Crystal record: Sn3TeSe3 (P21/m)

The starting structure is a calculated one from the Alexandria database (agm005902950).

How was it computed?
r2SCAN: meta-GGA DFT (our DFT code), gave the structure
HSE06: hybrid DFT (our DFT code), at the r2SCAN geometry
PBEsol: plane-wave DFT (our DFT code), relaxed for itself

Computing times, on virtual CPUs of a shared AMD EPYC server
Method | k-points | One run
r2SCAN (our DFT code) | 4×8×3 | 79 s on 2 CPUs
r2SCAN (VASP) | 4×8×3 | not given
PBEsol (our DFT code) | 4×8×3 | 1.8 min on 1 CPU
r2SCAN+rVV10 (VASP) | 4×8×3 | not given
HSE06 (our DFT code) | 4×8×3 | 1.7 min on 12 CPUs
One run is the wall time to compute the 14-atom cell from scratch, at fixed geometry with those k-points, plus any analysis of its bands, orbitals and charges, which differs between methods.

HSE06 tends to make a metal's bands too wide and its moments too large, so a GGA is often nearer to measurement. The density of states is a broadened average over interpolated bands, and can be 20% or more from the value at the Fermi level itself.

Where are the atoms?
The crystal is monoclinic (P21/m). Its primitive cell in extended XYZ format, in Å:
14
Lattice="8.9519 0 0.0046 0 4.06 0 -0.4582 0 11.6701" pbc="T T T"
Se 0.725 3.045 10.006
Se 7.769 1.015 1.669
Se 1.271 3.045 4.457
Se 7.223 1.015 7.218
Se 5.154 3.045 4.485
Se 3.339 1.015 7.19
Sn 1.025 3.045 1.686
Sn 7.469 1.015 9.988
Sn 5.375 3.045 7.211
Sn 3.118 1.015 4.464
Sn 5.894 3.045 1.702
Sn 2.6 1.015 9.973
Te 5.205 3.045 10.217
Te 3.289 1.015 1.458

What does the calculation predict?
Property | r2SCAN | HSE06 | PBEsol
Formation energy (eV/atom) | −0.319 | n/a | −0.314
Volume per atom (Å³) | 30.30 | n/a | 29.21
Density of states within 0.4 eV of E_F (states/eV per atom) | 0.34 | 0.29 | 0.38
Highest phonon at Γ (cm⁻¹) | n/a | n/a | 194

It has no band gap in r2SCAN, and the states at the Fermi level are mainly Se p and Sn s. It has none in HSE06 either.

What is known of its stability?
At 0 K, PBEsol finds no imaginary vibration at the zone centre.